Monoclinic Mg6BiSb3 from first principles

Mg6BiSb3 was built from Mg3Sb2 (P-3m1) by replacing 25% of the Sb by Bi in an ordered pattern.

Method
We optimised the atoms and lattice with plane-wave PBEsol in VASP, keeping the symmetry. We then ran the hybrid HSE06 (VASP) on the result.

Computing times, on virtual CPUs of a shared server
Method | k-points | One run
PBEsol (VASP) | 6×6×6 | 4.3 min on 1 CPU
LAK (VASP) | 6×6×6 | 8.7 min on 1 CPU
HSE06 (VASP) | 3×3×3 | 3 min on 2 CPUs
One run is the wall time to compute the 10-atom cell from scratch, at fixed geometry with those k-points, plus any analysis of its bands, orbitals and charges, which differs between methods.

The HSE06 k-mesh misses a band edge, which was reached by a step of 0.15 eV along the PBEsol bands. Spin-orbit coupling is left out of the properties listed below, though the crystal holds Bi. The thermal expansion is from quasi-harmonic theory to first order, for the perfect crystal. Against 85 measured crystals, PBEsol's mean coefficient was typically 8% off in insulators and 12% in metals, mostly too low, and one time in ten a quarter off or more. The phonons were computed in supercells, with k-meshes of their own. The learned potential's expansion is only a rough guide: typically 10% off PBEsol's, and at times a third or more.

Properties
Property | Method and value
Band gap (eV) | PBEsol gives 0.03, HSE06 gives 0.49
Formation energy (eV/atom) | PBEsol gives −0.338
Volume per atom (Å³) | PBEsol gives 26.23
Mean linear thermal expansion coefficient at 300 K (10⁻⁶/K) | PBEsol gives 17.3

The machine-learned potential PET-OMAD-S disagrees on the mean linear thermal expansion coefficient at 300 K, giving 22.9 × 10⁻⁶/K.

Experiment
The measured band gap is 0.279 eV at 300 K (Shu et al., 2018; on samples of about this composition whose sites are disordered), while HSE06 gives 0.49 eV.

Stability
At 0 K, PBEsol finds no imaginary vibration at the zone centre.

Structure
{"space_group": "Cm (No. 8)", "abc_angstrom": [16.474, 4.583, 7.923], "angles": [90, 118.71, 90], "sites": [["Mg", "2a", 0.9996, 0, 0.0068], ["Mg", "2a", 0.498, 0, 0.4905], ["Mg", "2a", 0.3159, 0, 0.9808], ["Mg", "2a", 0.8176, 0, 0.4866], ["Mg", "2a", 0.6852, 0, 0.0201], ["Mg", "2a", 0.1857, 0, 0.517], ["Bi", "2a", 0.1081, 0, 0.7751], ["Sb", "2a", 0.6135, 0, 0.2802], ["Sb", "2a", 0.8875, 0, 0.2211], ["Sb", "2a", 0.3889, 0, 0.7219]]}